Relaxed structures: Ga2PAs

The amount of Sn in Ga2PAs was varied, by putting it in place of one Ga atom (site 5 of 6) in cells of 36, 24 and 12 atoms. In each cell the atoms and the lattice relaxed.

Ga2PAs (Cm), relaxed in r2SCAN (VASP):
{"group": "Cm", "cell": {"a": 13.028, "b": 3.929, "c": 11.111, "beta": 115.24}, "sites": [["As", "2a", 0.1668, 0, 0.2058], ["As", "2a", 0.1673, 0, 0.7107], ["As", "2a", 0.4996, 0, 0.3745], ["Ga", "2a", 0.166, 0.5, 0.8392], ["Ga", "2a", 0.1717, 0.5, 0.3382], ["Ga", "2a", 0.3343, 0, 0.1599], ["Ga", "2a", 0.3369, 0, 0.6672], ["Ga", "2a", 0.4949, 0.5, 0.994], ["Ga", "2a", 0.4963, 0.5, 0.5016], ["P", "2a", 0.3332, 0.5, 0.0395], ["P", "2a", 0.3342, 0.5, 0.5447], ["P", "2a", 0.499, 0, 0.8748]]}

Ga2PAs (Cm), relaxed in LDA (CP2K):
{"group": "Cm", "cell": {"a": 12.923, "b": 3.897, "c": 11.019, "beta": 115.23}, "sites": [["As", "2a", 0.1669, 0, 0.2058], ["As", "2a", 0.1671, 0, 0.7106], ["As", "2a", 0.4996, 0, 0.3743], ["Ga", "2a", 0.1658, 0.5, 0.8392], ["Ga", "2a", 0.1721, 0.5, 0.3386], ["Ga", "2a", 0.3343, 0, 0.1596], ["Ga", "2a", 0.3369, 0, 0.6674], ["Ga", "2a", 0.4948, 0.5, 0.9941], ["Ga", "2a", 0.4961, 0.5, 0.5013], ["P", "2a", 0.333, 0.5, 0.0392], ["P", "2a", 0.3344, 0.5, 0.5451], ["P", "2a", 0.4989, 0, 0.8749]]}

Sn substituting for Ga (site 5 of 6) in Ga2PAs (Cm), 5.56% Sn, relaxed in r2SCAN (VASP):
36
Lattice="6.5409 5.9261 -0.0021 -6.5409 5.9261 0.0021 -4.7603 0 10.1198" pbc="T T T"
Ga 0.063 3.922 0.036
Ga 0.063 7.931 0.036
Ga -6.549 5.926 0.056
P -0.431 5.926 1.249
P -0.578 1.977 1.266
P -0.578 9.875 1.266
Ga 3.61 3.98 1.598
Sn -2.938 5.926 1.632
Ga 3.61 7.872 1.598
As 2.995 5.926 2.929
As -3.606 3.834 3.008
As -3.606 8.018 3.008
Ga 0.495 1.979 3.387
Ga 0.584 5.926 3.405
Ga 0.495 9.873 3.387
P -0.004 3.958 4.616
P -6.539 5.926 4.616
P -0.004 7.894 4.616
Ga -8.856 5.926 5.048
Ga -2.311 3.953 5.09
Ga -2.311 7.899 5.09
As -2.975 1.968 6.324
As -2.983 5.926 6.337
As -2.975 9.884 6.324
Ga 1.143 3.948 6.7
Ga -5.4 5.926 6.696
Ga 1.143 7.905 6.7
As -5.957 3.955 8.036
As 0.565 5.926 8.026
As -5.957 7.897 8.036
Ga -1.824 1.998 8.47
Ga -1.839 5.926 8.496
Ga -1.824 9.854 8.47
P -9.003 5.926 9.599
P -2.377 3.947 9.704
P -2.377 7.906 9.704

Sn substituting for Ga (site 5 of 6) in Ga2PAs (Cm), 5.56% Sn, relaxed in PBEsol (VASP):
36
Lattice="6.5291 5.9195 -0.0039 -6.5291 5.9195 0.0039 -4.7545 0 10.0941" pbc="T T T"
Ga 0.062 3.916 0.039
Ga 0.062 7.923 0.039
Ga -6.533 5.919 0.06
P -0.431 5.919 1.242
P -0.576 1.974 1.261
P -0.576 9.865 1.261
Ga 3.609 3.978 1.59
Sn -2.934 5.919 1.631
Ga 3.609 7.861 1.59
As 2.988 5.919 2.922
As -3.602 3.823 3.002
As -3.602 8.016 3.002
Ga 0.491 1.977 3.377
Ga 0.577 5.919 3.393
Ga 0.491 9.862 3.377
P -0.005 3.954 4.599
P -6.526 5.919 4.601
P -0.005 7.885 4.599
Ga -8.836 5.919 5.04
Ga -2.305 3.95 5.079
Ga -2.305 7.889 5.079
As -2.97 1.966 6.31
As -2.982 5.919 6.323
As -2.97 9.873 6.31
Ga 1.138 3.946 6.677
Ga -5.397 5.919 6.678
Ga 1.138 7.893 6.677
As -5.948 3.949 8.015
As 0.559 5.919 8.004
As -5.948 7.89 8.015
Ga -1.822 2 8.456
Ga -1.842 5.919 8.479
Ga -1.822 9.839 8.456
P -8.989 5.919 9.573
P -2.378 3.945 9.681
P -2.378 7.894 9.681

Sn substituting for Ga (site 5 of 6) in Ga2PAs (Cm), 5.56% Sn, relaxed in LDA (CP2K):
36
Lattice="6.4796 5.8745 -0.0025 -6.4796 5.8745 0.0025 -4.7163 0 10.0346" pbc="T T T"
Ga 0.056 3.886 0.04
Ga 0.056 7.863 0.04
Ga -6.481 5.874 0.056
P -0.449 5.874 1.238
P -0.57 1.957 1.254
P -0.57 9.791 1.254
Ga 3.581 3.947 1.58
Sn -2.92 5.874 1.626
Ga 3.581 7.802 1.58
As 2.962 5.874 2.904
As -3.568 3.802 2.98
As -3.568 7.947 2.98
Ga 0.491 1.961 3.357
Ga 0.567 5.874 3.373
Ga 0.491 9.788 3.357
P 0 3.922 4.574
P -6.476 5.874 4.575
P 0 7.827 4.574
Ga -2.285 3.92 5.047
Ga -8.772 5.874 5.004
Ga -2.285 7.829 5.047
As -2.945 1.951 6.272
As -2.955 5.874 6.285
As -2.945 9.798 6.272
Ga 1.132 3.916 6.639
Ga -5.353 5.874 6.638
Ga 1.132 7.833 6.639
As -5.9 3.918 7.966
As 0.56 5.874 7.958
As -5.9 7.831 7.966
Ga -1.806 1.986 8.405
Ga -1.824 5.874 8.428
Ga -1.806 9.763 8.405
P -8.907 5.874 9.528
P -2.359 3.916 9.625
P -2.359 7.833 9.625

Sn substituting for Ga (site 5 of 6) in Ga2PAs (Cm), 8.33% Sn, relaxed in r2SCAN (VASP):
24
Lattice="-6.5358 2.0115 -0.0212 -0.005 8.0293 0.0109 -1.8178 -2.0202 -10.1154" pbc="T T T"
Ga -8.302 4.028 -10.095
Ga -8.342 7.993 -10.105
P -2.259 -0.017 -8.884
P -2.374 4 -8.86
Sn -4.781 -0.011 -8.45
Ga -4.725 4.014 -8.54
As -5.385 2.152 -7.113
As -5.408 5.862 -7.116
Ga -1.282 0.012 -6.702
Ga -1.319 3.994 -6.721
P -1.814 2.006 -5.495
P -1.789 6.013 -5.518
Ga -4.114 2.025 -5.007
Ga -4.104 6 -5.038
As -4.766 4.023 -3.769
As -4.772 8.014 -3.815
Ga -0.663 2.017 -3.412
Ga -0.661 6.011 -3.419
As -1.208 -0.005 -2.123
As -1.211 4.016 -2.087
Ga -3.615 8 -1.658
Ga -3.619 4.041 -1.618
P -4.209 1.994 -0.542
P -4.154 6.032 -0.421

Sn substituting for Ga (site 5 of 6) in Ga2PAs (Cm), 8.33% Sn, relaxed in PBEsol (VASP):
24
Lattice="-6.517 2.0038 -0.0166 -0.0005 8.0136 0.0129 -1.8078 -2.0197 -10.1044" pbc="T T T"
Ga -8.272 4.017 -10.076
Ga -8.311 7.973 -10.083
P -2.244 -0.018 -8.875
P -2.357 3.99 -8.848
Ga -4.702 4.001 -8.534
Sn -4.761 -0.016 -8.445
As -5.365 2.141 -7.1
As -5.387 5.846 -7.102
Ga -1.28 0.006 -6.694
Ga -1.313 3.985 -6.712
P -1.8 1.998 -5.492
P -1.776 5.997 -5.511
Ga -4.093 2.013 -4.996
Ga -4.084 5.99 -5.025
As -4.749 4.011 -3.765
As -4.753 7.995 -3.801
Ga -0.661 2.01 -3.41
Ga -0.659 5.997 -3.415
As -1.2 -0.007 -2.12
As -1.203 4.005 -2.083
Ga -3.608 4.034 -1.612
Ga -3.599 7.983 -1.645
P -4.198 1.989 -0.542
P -4.141 6.017 -0.418

Sn substituting for Ga (site 5 of 6) in Ga2PAs (Cm), 8.33% Sn, relaxed in LDA (CP2K):
24
Lattice="-6.4785 1.9943 -0.0147 -0.005 7.9606 0.0149 -1.7938 -2.008 -10.0232" pbc="T T T"
Ga -8.227 3.994 -9.992
Ga -8.264 7.923 -9.994
P -2.244 -0.018 -8.801
P -2.347 3.962 -8.775
Ga -4.677 3.975 -8.46
Sn -4.728 -0.014 -8.376
As -5.332 2.11 -7.05
As -5.351 5.826 -7.049
Ga -1.3 3.962 -6.659
Ga -1.271 0.002 -6.64
P -1.785 1.984 -5.451
P -1.77 5.957 -5.464
Ga -4.065 1.996 -4.961
Ga -4.061 5.955 -4.98
As -4.727 7.946 -3.763
As -4.722 3.982 -3.739
Ga -0.655 1.994 -3.381
Ga -0.655 5.958 -3.385
As -1.192 -0.008 -2.101
As -1.198 3.978 -2.069
Ga -3.585 4.01 -1.601
Ga -3.579 7.932 -1.622
P -4.171 1.981 -0.523
P -4.125 5.977 -0.413

Sn substituting for Ga (site 5 of 6) in Ga2PAs (Cm), 16.7% Sn, relaxed in r2SCAN (VASP):
12
Lattice="0 -3.9447 0 -6.8104 -1.9723 -0.1761 -2.1282 1.9723 -10.1312" pbc="T T T"
Ga -8.907 0 -10.274
Sn -5.074 0 -8.763
P -2.464 0 -8.796
As -5.76 -1.972 -7.169
Ga -1.408 0 -6.673
P -1.988 -1.972 -5.453
Ga -4.354 -1.972 -5.14
As -5.121 -3.945 -3.933
Ga -0.78 -1.972 -3.372
As -1.398 0 -2.037
Ga -3.872 -3.945 -1.842
P -4.525 -1.972 -0.704

Sn substituting for Ga (site 5 of 6) in Ga2PAs (Cm), 16.7% Sn, relaxed in PBEsol (VASP):
12
Lattice="0 -3.9366 0 -6.7981 -1.9683 -0.1851 -2.1388 1.9683 -10.0919" pbc="T T T"
Ga -8.911 -3.937 -10.237
P -2.481 0 -8.758
Sn -5.078 0 -8.748
As -5.76 -1.968 -7.152
Ga -1.416 0 -6.645
P -1.986 -1.968 -5.428
Ga -4.343 -1.968 -5.133
As -5.119 -3.937 -3.929
Ga -0.781 -1.968 -3.356
As -1.397 0 -2.021
Ga -3.867 -3.937 -1.842
P -4.519 -1.968 -0.706

Sn substituting for Ga (site 5 of 6) in Ga2PAs (Cm), 16.7% Sn, relaxed in LDA (CP2K):
12
Lattice="0 -3.9083 0 -6.7581 -1.9542 -0.1951 -2.1434 1.9542 -10.0048" pbc="T T T"
Ga -8.885 -3.908 -10.17
Sn -5.068 0 -8.659
P -2.508 0 -8.69
As -5.733 -1.954 -7.099
Ga -1.42 0 -6.605
P -1.977 -1.954 -5.392
Ga -4.316 -1.954 -5.092
As -5.09 -3.908 -3.896
Ga -0.779 -1.954 -3.337
As -1.392 0 -2.016
Ga -3.843 -3.908 -1.822
P -4.486 -1.954 -0.68
